Hexagonal HfMo5N6 from first principles

HfMo5N6 was built from HfZr5N6 (P3m1; itself made from ZrN by substitution) by replacing Zr by Mo.

How was it computed?
GPAW relaxed the cell in PBEsol, with GPAW's PBE PAW data sets, plane waves to 850 eV, Gaussian smearing of 0.1 eV. A copy was also relaxed with the machine-learned potential PET-MAD-S 1.6.

Computing times, on virtual CPUs of a shared server
Method | k-points | One run
PBEsol (GPAW) | 13×13×2 | 1.8 min on 8 CPUs
rSCAN (VASP) | 13×13×2 | not given
PET-MAD-S 1.6 | n/a | under 1 s on 1 CPU
One run is the wall time to compute the 12-atom cell from scratch, at fixed geometry with those k-points, plus any analysis of its bands, orbitals and charges, which differs between methods.

The density of states is a broadened average over interpolated bands, and can be 20% or more from the value at the Fermi level itself.

Where are the atoms?
The crystal is hexagonal, P-6m2 (No. 187), with a = 2.921 Å, c = 16.385 Å. Its sites are N 2g (0, 0, 0.4180), 2g (0, 0, 0.2543), 2g (0, 0, 0.0933); Mo 2i (2/3, 1/3, 0.1692), 2h (1/3, 2/3, 0.3358), 1f (2/3, 1/3, 1/2); Hf 1c (1/3, 2/3, 0).

What does the calculation predict?
Method | Formation energy (eV/atom) | Volume per atom (Å³) | Bulk modulus (GPa) | Density of states within 0.4 eV of E_F (states/eV per atom)
PBEsol | −0.563 | 10.09 | n/a | 0.62
PET-MAD-S 1.6 | −0.541 | 10.24 | 280 | n/a

It has no band gap in PBEsol, and the states at the Fermi level are mainly Mo d.

What is known of its stability?
At 0 K, PET-MAD-S 1.6 finds no imaginary vibration in a supercell of 48 atoms.